Monoclinic BaSrNb4O12 from first principles

This crystal was built from BaSrSb4O12 (P2/m; itself made from SrSb2O6 by substitution) by replacing Sb by Nb.

Method
We optimised the atoms and lattice with plane-wave PBEsol in GPAW, keeping the symmetry. We then ran the hybrid PBE0@PBE (GPAW) on the result. For comparison we relaxed it with the machine-learned potential MACE-MPA-0+D3(BJ).

Computing times, on virtual CPUs of a shared server
Method | k-points | One run
PBEsol (GPAW) | 4×2×4 | 3.5 min on 6 CPUs
r2SCAN (VASP) | 4×2×4 | not given
PBE0@PBE (GPAW) | 2×1×2 | 96 s on 4 CPUs
MACE-MPA-0+D3(BJ) | n/a | 1 s on 1 CPU
One run is the wall time to compute the 18-atom cell from scratch, at fixed geometry with those k-points, plus any analysis of its bands, orbitals and charges, which differs between methods.

A machine-learned potential finds that this structure, once disturbed, distorts and gains at least 8 meV per atom.

Structure
The crystal is monoclinic (P2/m). Its primitive cell in POSCAR format:
BaSrNb4O12
1.0
5.2997 0 0.0008
0 -9.1833 0
0.0048 0 -5.4679
O Sr Nb Ba
12 1 4 1
Direct
0.1949 0.1968 0.6997
0.6031 0 0.7037
0.6931 0.3083 0.7055
0.3969 0 0.2963
0.8051 0.1968 0.3003
0.3069 0.3083 0.2945
0.6931 0.6917 0.7055
0.1183 0.5 0.7024
0.1949 0.8032 0.6997
0.8817 0.5 0.2976
0.3069 0.6917 0.2945
0.8051 0.8032 0.3003
0.5 0.5 0
0 0.335 0.5
0.5 0.1682 0.5
0.5 0.8318 0.5
0 0.665 0.5
0 0 0

Properties
Property | PBEsol | PBE0@PBE | MACE-MPA-0+D3(BJ)
Band gap (eV) | 3.61 | 6.32 | n/a
Formation energy (eV/atom) | −2.926 | n/a | −2.931
Volume per atom (Å³) | 14.78 | n/a | 15.32
Harmonic-mean hole mass (m_e) | 1.18 | n/a | n/a

In PBEsol the valence edge is mainly O p; the conduction edge is mainly Nb d.

Experiment
A sample of this composition has been made, with a cell that fits P4bm (Li et al., 2020).

Stability
At 0 K, MACE-MPA-0+D3(BJ) finds it unstable, with imaginary vibration at the zone centre (down to 97i cm⁻¹).